Relaxed structures: Sr2CoCuP2

Films of Sr2CoCuP2 with (11-20) faces were cut to different thicknesses. Each has the bulk's composition, and bare surfaces. The in-plane lattice was held at the bulk's, and all atoms relaxed.

Sr2CoCuP2 (P-6m2), spin-polarized, relaxed in PBEsol:
{"group": "P-6m2", "cell": {"a": 3.916, "c": 8.826}, "sites": [["Co", "1a", 0, 0, 0], ["Cu", "1d", "1/3", "2/3", 0.5], ["P", "1b", 0, 0, 0.5], ["P", "1c", "1/3", "2/3", 0], ["Sr", "2i", "2/3", "1/3", 0.2471]]}

The (11-20) surface of Sr2CoCuP2 (P-6m2), 3.9 Å film, spin-polarized, relaxed in r2SCAN:
12
Lattice="8.8572 0 0 0 6.9054 0 0 0 14.9582" pbc="T T F"
Sr 2.215 3.424 6.43
Sr 6.642 3.424 6.43
P 4.429 1.196 6.462
P 0 5.716 6.49
Co 0 1.008 6.73
Cu 4.429 5.95 6.748
Cu 4.429 2.497 8.21
Co 0 4.461 8.229
P 0 2.263 8.469
P 4.429 4.648 8.496
Sr 2.215 6.876 8.528
Sr 6.642 6.876 8.528

The (11-20) surface of Sr2CoCuP2 (P-6m2), 3.9 Å film, spin-polarized, relaxed in PBEsol:
12
Lattice="8.8263 0 0 0 6.7834 0 0 0 14.9582" pbc="T T F"
P 4.413 1.128 6.428
Sr 2.191 3.337 6.438
Sr 6.635 3.337 6.438
P 0 5.736 6.462
Cu 4.413 5.782 6.765
Co 0 1.029 6.879
Co 0 4.421 8.08
Cu 4.413 2.39 8.193
P 0 2.344 8.496
P 4.413 4.52 8.53
Sr 2.191 6.729 8.52
Sr 6.635 6.729 8.52

The (11-20) surface of Sr2CoCuP2 (P-6m2), 5.9 Å film, spin-polarized, relaxed in r2SCAN:
18
Lattice="8.8572 0 0 0 6.9054 0 0 0 16.9164" pbc="T T F"
P 4.429 1.288 6.349
Sr 2.229 3.428 6.343
Sr 6.628 3.428 6.343
P 0 5.629 6.442
Co 0 0.923 6.806
Cu 4.429 6.034 6.799
Sr 2.217 0.004 8.458
Sr 6.64 0.004 8.458
Cu 4.429 2.203 8.458
P 0 2.43 8.458
P 4.429 4.481 8.458
Co 0 4.664 8.458
Co 0 0.923 10.111
Cu 4.429 6.034 10.117
P 0 5.629 10.474
P 4.429 1.288 10.567
Sr 2.229 3.428 10.573
Sr 6.628 3.428 10.573

The (11-20) surface of Sr2CoCuP2 (P-6m2), 5.9 Å film, spin-polarized, relaxed in PBEsol:
18
Lattice="8.8263 0 0 0 6.7834 0 0 0 16.9164" pbc="T T F"
P 4.413 1.258 6.341
Sr 2.228 3.341 6.402
Sr 6.599 3.341 6.402
P 0 5.638 6.689
Co 0 0.998 6.781
Cu 4.413 5.907 6.827
Sr 2.171 0.037 8.458
Sr 6.655 0.037 8.458
Cu 4.413 2.115 8.458
P 0 2.286 8.458
P 4.413 4.37 8.458
Co 0 4.459 8.458
Co 0 0.998 10.135
Cu 4.413 5.907 10.089
P 0 5.638 10.227
Sr 2.228 3.341 10.514
Sr 6.599 3.341 10.514
P 4.413 1.258 10.575

The (11-20) surface of Sr2CoCuP2 (P-6m2), 7.8 Å film, spin-polarized, relaxed in PBEsol:
24
Lattice="8.8263 0 0 0 6.7834 0 0 0 18.8747" pbc="T T F"
P 4.413 1.269 6.389
Sr 2.242 3.364 6.379
Sr 6.584 3.364 6.379
P 0 5.748 6.701
Cu 4.413 5.898 6.701
Co 0 1.115 6.87
Co 0 4.341 8.325
P 4.413 4.452 8.383
Sr 2.22 6.782 8.446
Sr 6.607 6.782 8.446
Cu 4.413 2.196 8.472
P 0 2.172 8.682
P 0 5.564 10.193
Sr 2.22 3.39 10.429
Sr 6.607 3.39 10.429
Cu 4.413 5.588 10.403
Co 0 0.949 10.55
P 4.413 1.061 10.492
Co 0 4.507 12.005
P 0 2.357 12.174
Cu 4.413 2.506 12.174
P 4.413 4.661 12.486
Sr 2.242 6.756 12.496
Sr 6.584 6.756 12.496
